Relaxed structures: Cu2HgGeS4

In Cu2HgGeS4, one Ge atom in 4 was replaced by Sc or Ta. All runs used one cell of 32 atoms, in which the atoms and the lattice relaxed.

Sc substituting for Ge in Cu2HgGeS4 (I-42m), 1 in 4, relaxed in r2SCAN (VASP):
{"group": "I-4m2", "cell": {"a": 7.78, "c": 21.396}, "sites": [["Cu", "16j", 0.2437, 0.2453, 0.8737], ["Ge", "2a", 0, 0, 0], ["Ge", "2c", 0, 0.5, 0.25], ["Ge", "2d", 0, 0.5, 0.75], ["Hg", "4e", 0, 0, 0.2571], ["Hg", "4f", 0, 0.5, 0.5055], ["S", "8i", 0, 0.2268, 0.0664], ["S", "8i", 0, 0.2375, 0.5742], ["S", "8i", 0, 0.2676, 0.8133], ["S", "8i", 0, 0.2801, 0.319], ["Sc", "2b", 0, 0, 0.5]]}

Sc substituting for Ge in Cu2HgGeS4 (I-42m), 1 in 4, relaxed in PBEsol (GPAW):
{"group": "I-4m2", "cell": {"a": 7.725, "c": 21.354}, "sites": [["Cu", "16j", 0.2446, 0.2456, 0.8738], ["Ge", "2a", 0, 0, 0], ["Ge", "2c", 0, 0.5, 0.25], ["Ge", "2d", 0, 0.5, 0.75], ["Hg", "4e", 0, 0, 0.2564], ["Hg", "4f", 0, 0.5, 0.5046], ["S", "8i", 0, 0.2293, 0.0672], ["S", "8i", 0, 0.238, 0.5739], ["S", "8i", 0, 0.2655, 0.8143], ["S", "8i", 0, 0.2773, 0.3198], ["Sc", "2b", 0, 0, 0.5]]}

Ta substituting for Ge in Cu2HgGeS4 (I-42m), 1 in 4, spin-polarized, relaxed in r2SCAN (VASP):
{"group": "I-4m2", "cell": {"a": 7.865, "c": 20.871}, "sites": [["Cu", "16j", 0.2461, 0.2477, 0.1262], ["Ge", "2a", 0, 0, 0], ["Ge", "2c", 0, 0.5, 0.25], ["Ge", "2d", 0, 0.5, 0.75], ["Hg", "4e", 0, 0, 0.2511], ["Hg", "4f", 0, 0.5, 0.502], ["S", "8i", 0, 0.2245, 0.0674], ["S", "8i", 0, 0.2264, 0.5702], ["S", "8i", 0, 0.2741, 0.8169], ["S", "8i", 0, 0.2763, 0.3178], ["Ta", "2b", 0, 0, 0.5]]}

Ta substituting for Ge in Cu2HgGeS4 (I-42m), 1 in 4, spin-polarized, relaxed in PBEsol (GPAW):
{"group": "I-4m2", "cell": {"a": 7.801, "c": 20.879}, "sites": [["Cu", "16j", 0.2465, 0.2483, 0.126], ["Ge", "2a", 0, 0, 0], ["Ge", "2c", 0, 0.5, 0.25], ["Ge", "2d", 0, 0.5, 0.75], ["Hg", "4e", 0, 0, 0.2509], ["Hg", "4f", 0, 0.5, 0.5018], ["S", "8i", 0, 0.2276, 0.0679], ["S", "8i", 0, 0.2279, 0.5703], ["S", "8i", 0, 0.2714, 0.8178], ["S", "8i", 0, 0.2729, 0.3185], ["Ta", "2b", 0, 0, 0.5]]}
